Relaxed structures: GaAl3N3P

In GaAl3N3P, every P atom was replaced by As or Sb. Each began in the structure of GaAl3N3P, and the atoms and the lattice relaxed within its symmetry.

GaAl3N3P (Cm), relaxed in r2SCAN+SOC (our DFT code):
{"group": "Cm", "cell": {"a": 12.17, "b": 3.31, "c": 5.737, "beta": 117.11}, "sites": [["Al", "2a", 0.2716, 0, 0.5981], ["Al", "2a", 0.4793, 0, 0.1155], ["Al", "2a", 0.4984, 0.5, 0.6955], ["Ga", "2a", 0.2466, 0.5, 0.0849], ["N", "2a", 0.0534, 0.5, 0.8888], ["N", "2a", 0.304, 0, 0.9654], ["N", "2a", 0.322, 0.5, 0.4995], ["P", "2a", 0.0647, 0, 0.3923]]}

GaAl3N3P (Cm), relaxed in TM (VASP):
{"group": "Cm", "cell": {"a": 12.148, "b": 3.306, "c": 5.722, "beta": 116.94}, "sites": [["Al", "2a", 0.2723, 0, 0.5988], ["Al", "2a", 0.4781, 0, 0.114], ["Al", "2a", 0.499, 0.5, 0.6961], ["Ga", "2a", 0.2462, 0.5, 0.0869], ["N", "2a", 0.0533, 0.5, 0.8878], ["N", "2a", 0.3031, 0, 0.9646], ["N", "2a", 0.3226, 0.5, 0.5006], ["P", "2a", 0.0653, 0, 0.3914]]}

GaAl3N3P (Cm), relaxed in HSE12 (our DFT code):
{"group": "Cm", "cell": {"a": 12.131, "b": 3.301, "c": 5.719, "beta": 117.15}, "sites": [["Al", "2a", 0.2721, 0, 0.5985], ["Al", "2a", 0.4789, 0, 0.1151], ["Al", "2a", 0.4984, 0.5, 0.6959], ["Ga", "2a", 0.2466, 0.5, 0.085], ["N", "2a", 0.0535, 0.5, 0.8893], ["N", "2a", 0.3037, 0, 0.9655], ["N", "2a", 0.3219, 0.5, 0.4983], ["P", "2a", 0.0648, 0, 0.3924]]}

GaAl3N3As (Cm), relaxed in r2SCAN (our DFT code):
{"group": "Cm", "cell": {"a": 12.327, "b": 3.327, "c": 5.819, "beta": 116.79}, "sites": [["Al", "2a", 0.2754, 0, 0.6004], ["Al", "2a", 0.4755, 0, 0.1063], ["Al", "2a", 0.4976, 0.5, 0.7004], ["As", "2a", 0.0663, 0, 0.3949], ["Ga", "2a", 0.2459, 0.5, 0.0823], ["N", "2a", 0.0521, 0.5, 0.8884], ["N", "2a", 0.3031, 0, 0.9632], ["N", "2a", 0.3241, 0.5, 0.504]]}

GaAl3N3As (Cm), relaxed in PBEsol (our DFT code):
{"group": "Cm", "cell": {"a": 12.431, "b": 3.292, "c": 5.851, "beta": 116.92}, "sites": [["Al", "2a", 0.2763, 0, 0.6003], ["Al", "2a", 0.4738, 0, 0.1023], ["Al", "2a", 0.4969, 0.5, 0.7019], ["As", "2a", 0.0674, 0, 0.4001], ["Ga", "2a", 0.246, 0.5, 0.0824], ["N", "2a", 0.0525, 0.5, 0.8909], ["N", "2a", 0.3028, 0, 0.9613], ["N", "2a", 0.3243, 0.5, 0.5008]]}

GaAl3N3As (Cm), relaxed in r2SCAN+SOC (our DFT code):
{"group": "Cm", "cell": {"a": 12.332, "b": 3.325, "c": 5.821, "beta": 116.8}, "sites": [["Al", "2a", 0.2754, 0, 0.6003], ["Al", "2a", 0.4755, 0, 0.1062], ["Al", "2a", 0.4976, 0.5, 0.7004], ["As", "2a", 0.0663, 0, 0.3952], ["Ga", "2a", 0.2459, 0.5, 0.0822], ["N", "2a", 0.0521, 0.5, 0.8886], ["N", "2a", 0.3032, 0, 0.9631], ["N", "2a", 0.3241, 0.5, 0.5039]]}

GaAl3N3As (Cm), relaxed in TM (VASP):
{"group": "Cm", "cell": {"a": 12.372, "b": 3.296, "c": 5.827, "beta": 116.59}, "sites": [["Al", "2a", 0.2769, 0, 0.6019], ["Al", "2a", 0.4731, 0, 0.1016], ["Al", "2a", 0.4975, 0.5, 0.7013], ["As", "2a", 0.0679, 0, 0.3969], ["Ga", "2a", 0.2452, 0.5, 0.085], ["N", "2a", 0.052, 0.5, 0.8887], ["N", "2a", 0.3023, 0, 0.9613], ["N", "2a", 0.325, 0.5, 0.5033]]}

GaAl3N3As (Cm), relaxed in HSE06 (our DFT code):
{"group": "Cm", "cell": {"a": 12.273, "b": 3.34, "c": 5.792, "beta": 116.72}, "sites": [["Al", "2a", 0.2758, 0, 0.6008], ["Al", "2a", 0.4753, 0, 0.1071], ["Al", "2a", 0.4982, 0.5, 0.7007], ["As", "2a", 0.0662, 0, 0.3926], ["Ga", "2a", 0.2457, 0.5, 0.0833], ["N", "2a", 0.0523, 0.5, 0.888], ["N", "2a", 0.3024, 0, 0.964], ["N", "2a", 0.3241, 0.5, 0.5035]]}

GaAl3N3As (Cm), relaxed in LDA (CP2K):
{"group": "Cm", "cell": {"a": 12.327, "b": 3.263, "c": 5.801, "beta": 116.96}, "sites": [["Al", "2a", 0.2758, 0, 0.5999], ["Al", "2a", 0.4742, 0, 0.1026], ["Al", "2a", 0.4968, 0.5, 0.7015], ["As", "2a", 0.067, 0, 0.3998], ["Ga", "2a", 0.246, 0.5, 0.0828], ["N", "2a", 0.0524, 0.5, 0.891], ["N", "2a", 0.3035, 0, 0.9611], ["N", "2a", 0.3243, 0.5, 0.5013]]}

GaAl3N3Sb (Cm), relaxed in PBEsol (our DFT code) (doubtful: two programs disagree under PBEsol):
{"group": "Cm", "cell": {"a": 12.491, "b": 3.266, "c": 6.637, "beta": 112.29}, "sites": [["Al", "2a", 0.0387, 0.5, 0.9562], ["Al", "2a", 0.2172, 0.5, 0.3614], ["Al", "2a", 0.4974, 0.5, 0.2895], ["Ga", "2a", 0.2723, 0, 0.9854], ["N", "2a", 0.1519, 0, 0.3617], ["N", "2a", 0.2039, 0.5, 0.0514], ["N", "2a", 0.4427, 0, 0.1267], ["Sb", "2a", 0.4359, 0.5, 0.6277]]}

GaAl3N3Sb (Cm), relaxed in r2SCAN+SOC (our DFT code):
{"group": "Cm", "cell": {"a": 12.457, "b": 3.274, "c": 6.712, "beta": 112.8}, "sites": [["Al", "2a", 0.0359, 0.5, 0.9497], ["Al", "2a", 0.2166, 0.5, 0.3628], ["Al", "2a", 0.4991, 0.5, 0.2864], ["Ga", "2a", 0.2703, 0, 0.9903], ["N", "2a", 0.154, 0, 0.3677], ["N", "2a", 0.2022, 0.5, 0.0564], ["N", "2a", 0.4434, 0, 0.1239], ["Sb", "2a", 0.4385, 0.5, 0.6227]]}

GaAl3N3Sb (Cm), relaxed in TM (VASP):
{"group": "Cm", "cell": {"a": 12.55, "b": 3.25, "c": 6.621, "beta": 113.17}, "sites": [["Al", "2a", 0.0397, 0.5, 0.9635], ["Al", "2a", 0.219, 0.5, 0.363], ["Al", "2a", 0.4966, 0.5, 0.2888], ["Ga", "2a", 0.2702, 0, 0.9799], ["N", "2a", 0.1506, 0, 0.3566], ["N", "2a", 0.2041, 0.5, 0.0528], ["N", "2a", 0.4412, 0, 0.1262], ["Sb", "2a", 0.4385, 0.5, 0.6291]]}

GaAl3N3Sb (Cm), relaxed in HSE12 (our DFT code):
{"group": "Cm", "cell": {"a": 12.825, "b": 3.165, "c": 6.724, "beta": 116.22}, "sites": [["Al", "2a", 0.0475, 0.5, 0.0026], ["Al", "2a", 0.2259, 0.5, 0.3647], ["Al", "2a", 0.4923, 0.5, 0.2889], ["Ga", "2a", 0.2667, 0, 0.9804], ["N", "2a", 0.1377, 0, 0.306], ["N", "2a", 0.208, 0.5, 0.0578], ["N", "2a", 0.4349, 0, 0.1219], ["Sb", "2a", 0.4472, 0.5, 0.6378]]}

GaAl3N3Sb (Cm), relaxed in HSE06 (our DFT code):
{"group": "Cm", "cell": {"a": 12.828, "b": 3.176, "c": 6.737, "beta": 116.06}, "sites": [["Al", "2a", 0.047, 0.5, 0.0007], ["Al", "2a", 0.2257, 0.5, 0.3646], ["Al", "2a", 0.4925, 0.5, 0.2889], ["Ga", "2a", 0.2665, 0, 0.9797], ["N", "2a", 0.1386, 0, 0.3083], ["N", "2a", 0.2078, 0.5, 0.0579], ["N", "2a", 0.4351, 0, 0.1223], ["Sb", "2a", 0.4469, 0.5, 0.6377]]}

GaAl3N3Sb (Cm), relaxed in LDA (CP2K):
{"group": "Cm", "cell": {"a": 12.433, "b": 3.239, "c": 6.581, "beta": 113.18}, "sites": [["Al", "2a", 0.0373, 0.5, 0.955], ["Al", "2a", 0.2181, 0.5, 0.3653], ["Al", "2a", 0.4985, 0.5, 0.2884], ["Ga", "2a", 0.2696, 0, 0.9829], ["N", "2a", 0.1531, 0, 0.3655], ["N", "2a", 0.2027, 0.5, 0.0542], ["N", "2a", 0.4424, 0, 0.1245], ["Sb", "2a", 0.4383, 0.5, 0.6242]]}
